Cu2Ti4SbP5 (Fmm2)

Cu2Ti4SbP5 was derived from CuTi2Sb3 (P-4m2) by replacing 83.3% of the Sb by P in an ordered pattern.

Structure relaxed by r2SCAN in a DFT program. Relaxed separately: the hybrid HSE06, PBEsol and the machine-learned potential PET-OMAD-S.

Computing times, on virtual CPUs of a shared AMD EPYC server
Method | k-points | One run
r2SCAN | 6×6×6 | 88 s on 1 CPU
PBEsol | 6×6×6 | 60 s on 1 CPU
r2SCAN+SOC | 6×6×6 | 2.8 min on 2 CPUs
HSE06 | 6×6×6 | 2 min on 8 CPUs
PET-OMAD-S | n/a | under 1 s on 1 CPU
PBEsol+DMFT (w2dynamics) | 8×8×8 | not given
One run is the wall time to compute the 12-atom cell from scratch, at fixed geometry with those k-points, plus any analysis of its bands, orbitals and charges, which differs between methods. DMFT's k-points and times are for primitive cells, which can have fewer atoms, and one run covers its bands and all the iterations of its loop.

The formation energy's elemental references include orthorhombic P. HSE06 tends to make a metal's bands too wide and its moments too large, so a GGA is often nearer to measurement. The density of states is a broadened average over interpolated bands, and can be 20% or more from the value at the Fermi level itself.

The crystal is orthorhombic (Fmm2). Its primitive cell in fractional coordinates:
a, b, c = 4.885, 4.885, 8.452 Å; α, β, γ = 106.8°, 106.8°, 90°
Ti 0.3819 0.8819 0.2638
Ti 0.8819 0.3819 0.2638
Ti 0.1069 0.1069 0.7139
Ti 0.6243 0.6243 0.7486
Cu 0.0066 0.0066 0.9985
Cu 0.4919 0.4919 0.9985
P 0.002 0.4976 0.9997
P 0.4976 0.002 0.9997
P 0.5646 0.0646 0.6292
P 0.0646 0.5646 0.6292
P 0.9276 0.9276 0.3552
Sb 0.45 0.45 0.4

Method | Formation energy (eV/atom) | Volume per atom (Å³) | Bulk modulus (GPa) | Density of states within 0.4 eV of E_F (states/eV per atom)
r2SCAN | −0.591 | 15.34 | n/a | 0.52
HSE06 | −0.594 | 15.17 | n/a | 0.34
PBEsol | −0.623 | 14.83 | 140 | 0.60
PET-OMAD-S | −0.621 | 14.80 | 132 | n/a

It has no band gap in r2SCAN, and the states at the Fermi level are mainly Ti d. It has none in HSE06 either. Dynamical mean-field theory (PBEsol+DMFT in w2dynamics; U = 3.7 eV and J = 0.57 eV on Ti d; a static U of 2 eV on P p and 2 eV on Sb p) describes the paramagnet at 600 K. Such results depend on U and J, and some true Mott insulators stay metals. The paramagnet is a Fermi liquid. It has a mass enhancement of 1.1 and no large unscreened d moment.

At 0 K, r2SCAN finds no imaginary vibration at the zone centre.